Relaxed structures: Be2Pr2GeO7

Films of Be2Pr2GeO7 with (100) faces were cut to different thicknesses. Each has the bulk's composition, and bare surfaces. The in-plane lattice was held at the bulk's, and all atoms relaxed.

Be2Pr2GeO7 (P-421m), spin-polarized, not the ground state, relaxed in PBEsol (our DFT code):
{"group": "P-42_1m", "cell": {"a": 7.54, "c": 4.893}, "sites": [["Be", "4e", 0.1353, 0.3647, 0.0413], ["Ge", "2a", 0, 0, 0], ["O", "2c", 0, 0.5, 0.1694], ["O", "4e", 0.1442, 0.3558, 0.7172], ["O", "8f", 0.0797, 0.1733, 0.2061], ["Pr", "4e", 0.1591, 0.6591, 0.4991]]}

Be2Pr2GeO7 (P-421m), spin-polarized, not the ground state, relaxed in r2SCAN (our DFT code):
{"group": "P-42_1m", "cell": {"a": 7.589, "c": 4.904}, "sites": [["Be", "4e", 0.134, 0.366, 0.0403], ["Ge", "2a", 0, 0, 0], ["O", "2c", 0, 0.5, 0.1693], ["O", "4e", 0.1425, 0.3575, 0.7176], ["O", "8f", 0.079, 0.1731, 0.2018], ["Pr", "4e", 0.1595, 0.6595, 0.504]]}

Be2Pr2GeO7 (P-421m), spin-polarized, not the ground state, relaxed in TM (VASP):
{"group": "P-42_1m", "cell": {"a": 7.584, "c": 4.917}, "sites": [["Be", "4e", 0.1345, 0.3655, 0.0405], ["Ge", "2a", 0, 0, 0], ["O", "2c", 0, 0.5, 0.1693], ["O", "4e", 0.1433, 0.3567, 0.718], ["O", "8f", 0.0795, 0.1735, 0.2041], ["Pr", "4e", 0.1615, 0.6615, 0.4986]]}

Be2Pr2GeO7 (P-421m), spin-polarized, not the ground state, relaxed in MS0 (VASP):
{"group": "P-42_1m", "cell": {"a": 7.568, "c": 4.933}, "sites": [["Be", "4e", 0.1337, 0.3663, 0.0414], ["Ge", "2a", 0, 0, 0], ["O", "2c", 0, 0.5, 0.1721], ["O", "4e", 0.1435, 0.3565, 0.7215], ["O", "8f", 0.0791, 0.1728, 0.2012], ["Pr", "4e", 0.1618, 0.6618, 0.4993]]}

The (100) surface of Be2Pr2GeO7 (P-421m), 3.8 Å film, spin-polarized, not the ground state, relaxed in PBEsol (VASP):
12
Lattice="7.5355 0 0 0 4.8929 0 0 0 15.6132" pbc="T T F"
O 4.563 3.946 6.534
O 0.846 3.513 6.761
Pr 6.168 2.557 6.923
Be 1.128 0.086 7.057
O 2.439 0.947 7.186
O 0 0.876 7.807
Ge 3.768 4.843 7.807
O 5.096 0.947 8.427
Be 6.408 0.086 8.556
Pr 1.368 2.557 8.69
O 6.689 3.513 8.852
O 2.973 3.946 9.079

The (100) surface of Be2Pr2GeO7 (P-421m), 3.8 Å film, spin-polarized, not the ground state, relaxed in r2SCAN (our DFT code):
12
Lattice="7.5899 0 0 0 4.9038 0 0 0 15.6132" pbc="T T F"
O 4.554 3.941 6.524
O 0.862 3.541 6.763
Pr 6.198 2.575 6.911
Be 1.13 0.097 7.06
O 2.456 0.924 7.218
O 0 0.883 7.807
Ge 3.795 4.841 7.807
O 5.134 0.924 8.395
Be 6.46 0.097 8.553
Pr 1.392 2.575 8.703
O 6.728 3.541 8.85
O 3.036 3.941 9.089
